Relaxed structures: GaBAs2

The amount of Si in GaBAs2 was varied, by putting it in place of one Ga atom in cells of 40 and 16 atoms. In each cell the atoms and the lattice relaxed.

GaBAs2 (P-4m2), relaxed in PBE (GPAW):
{"group": "P-4m2", "cell": {"a": 3.696, "c": 5.443}, "sites": [["As", "2g", 0, 0.5, 0.2892], ["B", "1c", 0.5, 0.5, 0.5], ["Ga", "1a", 0, 0, 0]]}

Si substituting for Ga in GaBAs2 (P-4m2), 10% Si, relaxed in PBE (GPAW):
{"group": "I-4", "cell": {"a": 11.7, "c": 10.846}, "sites": [["As", "8g", 0.0492, 0.8516, 0.8592], ["As", "8g", 0.0495, 0.3509, 0.1444], ["As", "8g", 0.0504, 0.8499, 0.3542], ["As", "8g", 0.0511, 0.3495, 0.6468], ["As", "8g", 0.2473, 0.7519, 0.6468], ["B", "2c", 0, 0.5, 0.25], ["B", "2d", 0, 0.5, 0.75], ["B", "8g", 0.0969, 0.2003, 0.2477], ["B", "8g", 0.1025, 0.1992, 0.7515], ["Ga", "2b", 0, 0, 0.5], ["Ga", "8g", 0.0986, 0.6998, 0.5003], ["Ga", "8g", 0.1022, 0.6989, 0.0024], ["Si", "2a", 0, 0, 0]]}

Si substituting for Ga in GaBAs2 (P-4m2), 25% Si, relaxed in PBE (GPAW):
{"group": "I-4m2", "cell": {"a": 7.407, "c": 10.774}, "sites": [["As", "8i", 0, 0.2481, 0.1447], ["As", "8i", 0, 0.2498, 0.645], ["B", "8h", 0.2456, 0.2544, 0.75], ["Ga", "2b", 0, 0, 0.5], ["Ga", "4f", 0, 0.5, 0.5018], ["Si", "2a", 0, 0, 0]]}
